Relaxed structures from a DFT study of Si on Te's site in ZnTe (F-43m)

They can include metastable forms and reference structures, such as a clean host or a free molecule. Learned potentials proposed many of the starting structures, and made any amorphous part.

A periodic cell (SiTe26Zn27, charge -1, net moment 1 μB), relaxed in HSE06:
54
Lattice="9.1221 0 -9.1221 0 9.1221 -9.1221 9.1221 9.1221 0" pbc="T T T"
Zn 15.213 15.209 -18.219
Zn 9.286 9.25 -18.103
Si 10.654 10.554 -16.714
Te 13.672 13.679 -16.715
Te 16.744 16.728 -16.736
Zn 9.363 12.154 -15.411
Zn 12.021 9.253 -15.324
Zn 9.118 6.107 -15.184
Zn 6.13 9.133 -15.2
Zn 15.177 12.162 -15.176
Zn 12.189 15.225 -15.181
Te 7.686 10.687 -13.751
Te 10.664 7.599 -13.678
Te 13.674 10.597 -13.69
Te 10.662 13.687 -13.683
Te 16.723 13.677 -13.677
Te 13.702 16.753 -13.67
Zn 6.088 6.09 -12.157
Zn 12.164 6.09 -12.153
Zn 9.134 9.135 -12.189
Zn 15.215 9.153 -12.151
Zn 6.092 12.139 -12.153
Zn 12.197 12.163 -12.181
Zn 9.143 15.209 -12.152
Zn 9.103 3.043 -12.13
Zn 3.047 9.13 -12.122
Te 10.633 4.569 -10.631
Te 7.592 7.636 -10.649
Te 13.695 7.595 -10.634
Te 10.654 10.645 -10.644
Te 16.751 10.601 -10.617
Te 4.492 10.686 -10.563
Te 7.606 13.67 -10.637
Te 13.697 13.677 -10.637
Te 10.64 16.72 -10.63
Zn 6.123 3.042 -9.134
Zn 3.065 6.106 -9.121
Zn 9.107 6.11 -9.134
Zn 6.05 9.135 -9.108
Zn 12.177 9.133 -9.117
Zn 9.137 12.167 -9.107
Zn 11.937 3.03 -8.908
Te 7.625 4.562 -7.601
Te 4.56 7.606 -7.572
Te 10.648 7.606 -7.596
Te 7.599 10.645 -7.591
Te 13.701 10.646 -7.597
Te 10.652 13.69 -7.592
Zn 3.047 3.045 -6.076
Zn 6.092 6.089 -6.082
Zn 9.126 9.132 -6.068
Te 4.575 4.548 -4.548
Te 7.609 7.595 -4.549
Te 10.647 10.645 -4.545

A periodic cell (SiTe26Zn27, charge -2), relaxed in HSE06:
54
Lattice="9.1221 0 -9.1221 0 9.1221 -9.1221 9.1221 9.1221 0" pbc="T T T"
Zn 15.208 15.22 -18.208
Zn 9.318 9.309 -18.051
Zn 11.994 11.992 -18.077
Te 13.667 13.665 -16.767
Si 10.647 10.673 -16.719
Te 16.741 16.741 -16.744
Zn 11.976 9.302 -15.395
Zn 9.281 11.983 -15.373
Zn 9.107 6.12 -15.186
Zn 6.112 9.112 -15.191
Zn 15.156 12.172 -15.199
Zn 12.166 15.159 -15.203
Te 10.663 7.617 -13.698
Te 13.656 10.601 -13.713
Te 7.603 10.659 -13.686
Te 10.6 13.663 -13.708
Te 16.725 13.661 -13.686
Te 13.676 16.709 -13.69
Zn 12.131 6.099 -12.161
Zn 9.113 9.116 -12.193
Zn 15.208 9.186 -12.162
Zn 6.082 12.152 -12.159
Zn 12.168 12.174 -12.215
Zn 9.167 15.217 -12.163
Zn 15.204 15.196 -12.166
Zn 9.119 3.053 -12.115
Zn 3.056 9.114 -12.13
Te 10.64 10.642 -10.654
Te 10.68 4.548 -10.627
Te 7.605 7.589 -10.641
Te 13.693 7.606 -10.649
Te 16.753 10.606 -10.615
Te 4.557 10.66 -10.636
Te 7.602 13.695 -10.646
Te 13.681 13.662 -10.646
Te 10.624 16.741 -10.627
Zn 6.13 3.054 -9.129
Zn 9.121 6.046 -9.125
Zn 3.06 6.12 -9.139
Zn 6.055 9.116 -9.134
Zn 12.17 9.13 -9.126
Zn 9.123 12.178 -9.124
Te 7.617 4.549 -7.566
Te 4.549 7.616 -7.585
Te 10.644 7.593 -7.603
Te 7.595 10.642 -7.607
Te 13.694 10.643 -7.598
Te 10.644 13.696 -7.601
Zn 3.045 3.055 -6.077
Zn 6.085 6.1 -6.113
Zn 9.122 9.129 -6.076
Te 4.565 4.574 -4.559
Te 7.601 7.603 -4.553
Te 10.648 10.641 -4.551

A periodic cell (SiTe26Zn27), relaxed in DD-RSH-CAM:
54
Lattice="9.1221 0 -9.1221 0 9.1221 -9.1221 9.1221 9.1221 0" pbc="T T T"
Te 16.74 16.706 -16.754
Si 10.643 10.382 -16.709
Te 13.664 13.694 -16.67
Zn 9.123 6.095 -15.192
Zn 6.153 9.152 -15.23
Zn 12.081 9.174 -15.244
Zn 15.184 12.145 -15.166
Zn 12.222 15.295 -15.152
Te 7.788 10.714 -13.85
Te 10.674 7.565 -13.659
Te 13.678 10.59 -13.68
Te 10.717 13.713 -13.675
Te 16.715 13.687 -13.682
Te 13.742 16.828 -13.643
Zn 6.088 6.1 -12.157
Zn 9.158 9.152 -12.203
Zn 6.095 12.114 -12.154
Zn 18.206 12.149 -12.152
Zn 12.215 12.151 -12.161
Zn 9.109 15.182 -12.159
Zn 3.023 9.143 -12.11
Te 7.554 7.711 -10.677
Te 10.575 4.591 -10.638
Te 13.695 7.584 -10.629
Te 10.663 10.646 -10.644
Te 16.743 10.593 -10.628
Te 7.598 13.634 -10.639
Te 13.705 13.688 -10.631
Te 10.629 16.686 -10.647
Te 4.393 10.708 -10.469
Zn 9.073 6.182 -9.162
Zn 6.115 3.027 -9.143
Zn 3.061 6.094 -9.113
Zn 12.176 9.128 -9.114
Zn 0.103 9.173 -9.07
Zn 6.03 9.152 -9.078
Zn 9.146 12.153 -9.099
Zn 6.085 15.184 -9.12
Zn 11.867 3.189 -8.861
Te 7.631 4.581 -7.644
Te 4.568 7.582 -7.556
Te 10.649 7.603 -7.595
Te 7.598 10.646 -7.583
Te 13.704 10.648 -7.603
Te 10.652 13.689 -7.592
Zn 9.446 3.194 -6.35
Zn 6.097 6.063 -6.056
Zn 9.127 9.126 -6.07
Zn 12.16 12.153 -6.083
Te 7.608 7.585 -4.551
Te 4.582 4.51 -4.541
Te 10.64 10.645 -4.543
Zn 3.075 6.062 -3.021
Zn 6.09 9.121 -3.029

A periodic cell (SiTe26Zn27, charge -1, net moment 1 μB), relaxed in DD-RSH-CAM:
54
Lattice="9.1221 0 -9.1221 0 9.1221 -9.1221 9.1221 9.1221 0" pbc="T T T"
Zn 15.214 15.207 -18.223
Zn 9.28 9.239 -18.112
Si 10.654 10.544 -16.714
Te 13.674 13.68 -16.719
Te 16.743 16.728 -16.74
Zn 9.368 12.161 -15.415
Zn 12.028 9.242 -15.315
Zn 9.119 6.108 -15.185
Zn 6.135 9.135 -15.199
Zn 15.175 12.161 -15.176
Zn 12.19 15.223 -15.181
Te 7.694 10.702 -13.76
Te 10.667 7.597 -13.675
Te 13.676 10.593 -13.689
Te 10.659 13.69 -13.679
Te 16.723 13.677 -13.679
Te 13.702 16.758 -13.67
Zn 6.087 6.09 -12.157
Zn 12.168 6.087 -12.154
Zn 9.133 9.138 -12.194
Zn 15.215 9.148 -12.15
Zn 6.093 12.133 -12.154
Zn 12.197 12.162 -12.183
Zn 9.138 15.206 -12.152
Zn 9.103 3.041 -12.129
Zn 3.048 9.133 -12.118
Te 10.636 4.572 -10.635
Te 7.592 7.64 -10.649
Te 13.695 7.595 -10.634
Te 10.653 10.646 -10.645
Te 16.751 10.597 -10.617
Te 4.484 10.7 -10.555
Te 7.604 13.668 -10.638
Te 13.696 13.677 -10.636
Te 10.637 16.718 -10.632
Zn 6.124 3.041 -9.134
Zn 3.065 6.108 -9.12
Zn 9.106 6.108 -9.135
Zn 6.046 9.137 -9.109
Zn 12.177 9.132 -9.117
Zn 9.137 12.167 -9.107
Zn 11.932 3.037 -8.906
Te 7.623 4.564 -7.597
Te 4.562 7.606 -7.567
Te 10.648 7.605 -7.596
Te 7.598 10.646 -7.592
Te 13.703 10.646 -7.596
Te 10.652 13.693 -7.592
Zn 3.047 3.045 -6.076
Zn 6.092 6.087 -6.078
Zn 9.126 9.132 -6.068
Te 4.577 4.546 -4.547
Te 7.609 7.596 -4.549
Te 10.647 10.646 -4.543

A periodic cell (SiTe26Zn27, charge -2), relaxed in DD-RSH-CAM:
54
Lattice="9.1221 0 -9.1221 0 9.1221 -9.1221 9.1221 9.1221 0" pbc="T T T"
Zn 15.208 15.22 -18.211
Zn 9.318 9.305 -18.052
Zn 11.999 11.993 -18.082
Te 13.668 13.665 -16.774
Te 16.742 16.742 -16.751
Si 10.647 10.675 -16.719
Zn 11.977 9.297 -15.394
Zn 9.275 11.984 -15.369
Zn 9.108 6.123 -15.187
Zn 6.115 9.112 -15.192
Zn 15.151 12.17 -15.2
Zn 12.165 15.154 -15.205
Te 10.67 7.618 -13.699
Te 13.654 10.593 -13.715
Te 7.601 10.666 -13.684
Te 10.593 13.662 -13.708
Te 16.726 13.659 -13.688
Te 13.674 16.71 -13.692
Zn 12.135 6.1 -12.161
Zn 9.114 9.116 -12.196
Zn 15.208 9.184 -12.162
Zn 6.082 12.157 -12.159
Zn 12.167 12.172 -12.22
Zn 9.164 15.217 -12.163
Zn 15.204 15.195 -12.166
Zn 9.119 3.051 -12.11
Zn 3.055 9.114 -12.127
Te 13.695 7.606 -10.651
Te 10.641 10.644 -10.655
Te 10.687 4.549 -10.628
Te 7.607 7.59 -10.64
Te 16.756 10.598 -10.612
Te 4.558 10.667 -10.637
Te 7.602 13.697 -10.646
Te 13.68 13.66 -10.645
Te 10.617 16.742 -10.625
Zn 6.134 3.052 -9.129
Zn 9.122 6.041 -9.124
Zn 3.059 6.122 -9.139
Zn 6.052 9.117 -9.133
Zn 12.171 9.13 -9.126
Zn 9.123 12.178 -9.124
Te 7.616 4.55 -7.559
Te 4.549 7.617 -7.578
Te 10.644 7.593 -7.603
Te 7.594 10.643 -7.606
Te 13.695 10.644 -7.598
Te 10.644 13.699 -7.601
Zn 3.045 3.055 -6.077
Zn 6.085 6.1 -6.11
Zn 9.121 9.128 -6.075
Te 4.565 4.576 -4.558
Te 7.599 7.604 -4.551
Te 10.648 10.642 -4.549

A periodic cell (SiTe26Zn27, net moment 2 μB), relaxed in DD-RSH-CAM:
54
Lattice="9.1221 0 -9.1221 0 9.1221 -9.1221 9.1221 9.1221 0" pbc="T T T"
Zn 12.123 12.085 -18.182
Zn 15.207 15.201 -18.235
Si 10.614 10.551 -16.754
Te 16.744 16.76 -16.772
Te 13.667 13.645 -16.722
Zn 9.134 6.142 -15.222
Zn 12.119 9.349 -15.23
Zn 9.205 12.083 -15.231
Zn 15.225 12.178 -15.188
Zn 12.167 15.194 -15.204
Te 10.678 7.648 -13.71
Te 7.615 10.614 -13.695
Te 10.653 13.651 -13.693
Te 16.75 13.721 -13.701
Te 13.685 16.715 -13.69
Te 13.719 10.661 -13.647
Zn 6.084 6.083 -12.162
Zn 12.153 6.082 -12.169
Zn 9.134 9.103 -12.154
Zn 18.231 12.171 -12.173
Zn 9.129 15.2 -12.163
Zn 12.148 18.223 -12.167
Zn 12.184 12.18 -12.138
Te 16.686 10.645 -10.684
Te 10.647 4.516 -10.62
Te 7.608 7.584 -10.631
Te 13.672 7.579 -10.637
Te 4.549 10.613 -10.633
Te 10.644 10.639 -10.645
Te 7.601 13.672 -10.642
Te 13.673 13.721 -10.613
Te 10.601 16.753 -10.633
Zn 9.163 0.186 -9.104
Zn 3.026 6.141 -9.11
Zn 9.128 6.062 -9.116
Zn 6.087 9.105 -9.108
Zn 12.162 9.126 -9.118
Zn 9.132 12.165 -9.115
Zn 15.201 12.17 -9.133
Te 7.634 4.51 -7.592
Te 10.644 7.588 -7.602
Te 4.529 7.654 -7.563
Te 7.601 10.64 -7.602
Te 13.686 10.64 -7.604
Te 10.642 13.697 -7.604
Zn 6.076 6.082 -6.096
Zn 9.128 9.127 -6.085
Zn 15.207 9.104 -6.102
Zn 12.153 12.164 -6.092
Te 4.558 4.551 -4.567
Te 7.609 7.579 -4.576
Te 10.642 10.639 -4.56
Zn 6.081 3.053 -3.042
Zn 6.08 9.079 -3.045

A periodic cell (SiTe26Zn27, net moment 2 μB), relaxed in HSE06:
54
Lattice="9.1221 0 -9.1221 0 9.1221 -9.1221 9.1221 9.1221 0" pbc="T T T"
Zn 12.125 12.089 -18.185
Zn 15.208 15.203 -18.236
Si 10.617 10.557 -16.751
Te 16.746 16.757 -16.767
Te 13.669 13.647 -16.719
Zn 9.129 6.137 -15.218
Zn 12.108 9.354 -15.241
Zn 9.201 12.086 -15.231
Zn 15.225 12.177 -15.186
Zn 12.166 15.196 -15.202
Te 10.673 7.643 -13.713
Te 7.616 10.606 -13.695
Te 13.716 10.66 -13.65
Te 10.654 13.651 -13.69
Te 16.741 13.713 -13.693
Te 13.685 16.714 -13.689
Zn 6.085 6.087 -12.161
Zn 12.152 6.084 -12.169
Zn 9.14 9.105 -12.152
Zn 18.229 12.168 -12.175
Zn 9.13 15.202 -12.162
Zn 12.185 12.177 -12.138
Te 16.689 10.646 -10.68
Te 10.641 4.517 -10.623
Te 7.61 7.587 -10.633
Te 13.674 7.58 -10.638
Te 4.549 10.604 -10.632
Te 10.646 10.642 -10.638
Te 7.602 13.669 -10.643
Te 13.679 13.712 -10.623
Te 10.607 16.75 -10.63
Zn 9.177 0.195 -9.09
Zn 3.03 6.136 -9.115
Zn 9.128 6.067 -9.115
Zn 6.089 9.106 -9.103
Zn 12.162 9.125 -9.12
Zn 9.133 12.169 -9.112
Zn 15.199 12.168 -9.135
Te 7.631 4.511 -7.598
Te 4.526 7.648 -7.568
Te 10.646 7.589 -7.601
Te 7.607 10.641 -7.6
Te 13.681 10.639 -7.606
Te 10.643 13.701 -7.604
Zn 6.076 6.083 -6.096
Zn 9.126 9.124 -6.084
Zn 15.205 9.105 -6.104
Zn 12.152 12.166 -6.094
Te 4.556 4.55 -4.569
Te 7.606 7.58 -4.573
Te 10.64 10.639 -4.567
Zn 6.081 3.048 -3.043
Zn 6.08 9.089 -3.044
Zn 12.144 9.102 -3.048

A periodic cell (SiTe26Zn27, charge -1, atomic moments summing to 0.6 μB), relaxed in r2SCAN+rVV10:
54
Lattice="9.1221 0 -9.1221 0 9.1221 -9.1221 9.1221 9.1221 0" pbc="T T T"
Zn 15.192 15.205 -18.219
Zn 9.279 9.247 -18.076
Zn 11.941 12.109 -18.031
Si 10.633 10.557 -16.711
Te 13.655 13.656 -16.72
Te 16.727 16.713 -16.734
Zn 11.991 9.245 -15.351
Zn 9.321 12.116 -15.395
Zn 9.099 6.094 -15.18
Zn 6.107 9.112 -15.194
Zn 15.155 12.147 -15.175
Zn 12.175 15.202 -15.183
Te 10.651 7.587 -13.683
Te 13.642 10.576 -13.705
Te 7.652 10.66 -13.735
Te 10.634 13.665 -13.696
Te 16.711 13.65 -13.674
Te 13.685 16.731 -13.665
Zn 9.114 9.114 -12.187
Zn 15.197 9.162 -12.153
Zn 6.076 12.141 -12.152
Zn 12.172 12.148 -12.195
Zn 9.129 15.201 -12.158
Zn 15.197 15.19 -12.157
Zn 9.095 3.025 -12.113
Zn 12.144 6.084 -12.148
Zn 3.032 9.114 -12.117
Te 10.633 4.54 -10.619
Te 7.58 7.61 -10.647
Te 13.678 7.588 -10.636
Te 10.634 10.629 -10.649
Te 16.743 10.58 -10.602
Te 4.494 10.661 -10.575
Te 7.588 13.664 -10.637
Te 13.677 13.651 -10.643
Te 10.615 16.708 -10.624
Zn 6.109 3.029 -9.131
Zn 3.052 6.092 -9.131
Zn 9.102 6.085 -9.131
Zn 6.041 9.116 -9.111
Zn 12.156 9.125 -9.114
Zn 9.119 12.159 -9.111
Te 7.613 4.541 -7.598
Te 4.543 7.587 -7.575
Te 10.634 7.589 -7.594
Te 7.583 10.63 -7.594
Te 13.687 10.63 -7.594
Te 10.636 13.68 -7.596
Zn 6.081 6.08 -6.084
Zn 9.114 9.125 -6.07
Zn 12.153 12.159 -6.075
Te 7.592 7.588 -4.55
Te 4.558 4.54 -4.548
Te 10.635 10.63 -4.54
